Relaxed structures: NaVO2

Biaxial strain was applied to NaVO2 in the (001) plane. Positive strain is tensile. Indices refer to the conventional cell of the ordered crystal (C2/m). The atoms and the rest of the lattice relaxed, so that the only stress is the imposed one.

NaVO2 (C2/m), -1% biaxial strain in the (001) plane, spin-polarized, relaxed in PBEsol (VASP):
{"group": "C2/m", "cell": {"a": 5.023, "b": 2.877, "c": 5.725, "beta": 107.39}, "sites": [["Na", "2d", 0, 0.5, 0.5], ["O", "4i", 0.2321, 0.5, 0.2072], ["V", "2a", 0, 0, 0]]}

NaVO2 (C2/m), -0.5% biaxial strain in the (001) plane, spin-polarized, relaxed in PBEsol (VASP):
{"group": "C2/m", "cell": {"a": 5.049, "b": 2.891, "c": 5.712, "beta": 107.52}, "sites": [["Na", "2d", 0, 0.5, 0.5], ["O", "4i", 0.232, 0.5, 0.2066], ["V", "2a", 0, 0, 0]]}

NaVO2 (C2/m), +0.5% biaxial strain in the (001) plane, spin-polarized, relaxed in PBEsol (VASP):
{"group": "C2/m", "cell": {"a": 5.1, "b": 2.92, "c": 5.686, "beta": 107.78}, "sites": [["Na", "2d", 0, 0.5, 0.5], ["O", "4i", 0.2317, 0.5, 0.2055], ["V", "2a", 0, 0, 0]]}

NaVO2 (C2/m), +1% biaxial strain in the (001) plane, spin-polarized, relaxed in PBEsol (VASP):
{"group": "C2/m", "cell": {"a": 5.125, "b": 2.935, "c": 5.674, "beta": 107.91}, "sites": [["Na", "2d", 0, 0.5, 0.5], ["O", "4i", 0.2315, 0.5, 0.2049], ["V", "2a", 0, 0, 0]]}

NaVO2 (C2/m), +1% biaxial strain in the (001) plane, other dimensions held, spin-polarized, relaxed in PBEsol (VASP):
{"group": "C2/m", "cell": {"a": 5.125, "b": 2.935, "c": 5.705, "beta": 107.82}, "sites": [["Na", "2d", 0, 0.5, 0.5], ["O", "4i", 0.2312, 0.5, 0.2042], ["V", "2a", 0, 0, 0]]}
